Ru4RhCoAl6 (P4mm)

The starting structure is that of RuAl (Pm-3m), with 1/6 of the Ru replaced by Co and 1/6 of the Ru replaced by Rh in one ordered arrangement.

Method
PBEsol: plane-wave DFT (GPAW), gave the structure
MACE-MPA-0: machine-learned potential, relaxed for itself
r2SCAN+rVV10: meta-GGA DFT (VASP), relaxed for itself

Computing times, on virtual CPUs of a shared server
Method | k-points | One run
PBEsol (GPAW) | 7×7×4 | 97 s on 8 CPUs
r2SCAN+rVV10 (VASP) | 7×7×4 | not given
MACE-MPA-0 | n/a | under 1 s on 1 CPU
One run is the wall time to compute the 12-atom cell from scratch, at fixed geometry with those k-points, plus any analysis of its bands, orbitals and charges, which differs between methods.

The density of states is a broadened average over interpolated bands, and can be 20% or more from the value at the Fermi level itself. The properties listed below are for a state with no moment on Co.

Properties
Formation energy (eV/atom): PBEsol gives −0.702, MACE-MPA-0 gives −0.746
Bulk modulus (GPa): MACE-MPA-0 gives 199
Density of states within 0.4 eV of E_F (states/eV per atom): PBEsol gives 0.55, r2SCAN+rVV10 gives 0.49

Stability
At 0 K, MACE-MPA-0 finds no imaginary vibration in a supercell of 48 atoms.

Structure
Tetragonal, P4mm (No. 99), with a = 4.185 Å, c = 8.873 Å
Al 2c (0, 1/2, 0.001), 2c (0, 1/2, 0.662), 2c (0, 1/2, 0.337)
Co 1b (1/2, 1/2, 0.501)
Ru 1a (0, 0, 0.500), 1a (0, 0, 0.169), 1b (1/2, 1/2, 0.829), 1b (1/2, 1/2, 0.169)
Rh 1a (0, 0, 0.831)